Relaxed structures: Mg4Ga2O7

Hydrostatic pressure was applied to Mg4Ga2O7. The atoms and the lattice relaxed at each pressure.

Mg4Ga2O7 (P63/mmc), at 4 GPa, relaxed in PBEsol (VASP):
{"group": "P6_3/mmc", "cell": {"a": 3.205, "c": 32.028}, "sites": [["Ga", "2a", 0, 0, 0], ["Ga", "2c", "1/3", "2/3", 0.25], ["Mg", "4e", 0, 0, 0.1709], ["Mg", "4f", "1/3", "2/3", 0.0904], ["O", "2b", 0, 0, 0.25], ["O", "4e", 0, 0, 0.1101], ["O", "4f", "1/3", "2/3", 0.0294], ["O", "4f", "1/3", "2/3", 0.1889]]}

Mg4Ga2O7 (P63/mmc), at 8 GPa, relaxed in PBEsol (VASP):
{"group": "P6_3/mmc", "cell": {"a": 3.181, "c": 31.754}, "sites": [["Ga", "2a", 0, 0, 0], ["Ga", "2c", "1/3", "2/3", 0.25], ["Mg", "4e", 0, 0, 0.1708], ["Mg", "4f", "1/3", "2/3", 0.0904], ["O", "2b", 0, 0, 0.25], ["O", "4e", 0, 0, 0.11], ["O", "4f", "1/3", "2/3", 0.0295], ["O", "4f", "1/3", "2/3", 0.1887]]}

Mg4Ga2O7 (P63/mmc), at 16 GPa, relaxed in PBEsol (VASP):
{"group": "P6_3/mmc", "cell": {"a": 3.141, "c": 31.27}, "sites": [["Ga", "2a", 0, 0, 0], ["Ga", "2c", "1/3", "2/3", 0.25], ["Mg", "4e", 0, 0, 0.1705], ["Mg", "4f", "1/3", "2/3", 0.0904], ["O", "2b", 0, 0, 0.25], ["O", "4e", 0, 0, 0.1098], ["O", "4f", "1/3", "2/3", 0.0295], ["O", "4f", "1/3", "2/3", 0.1883]]}
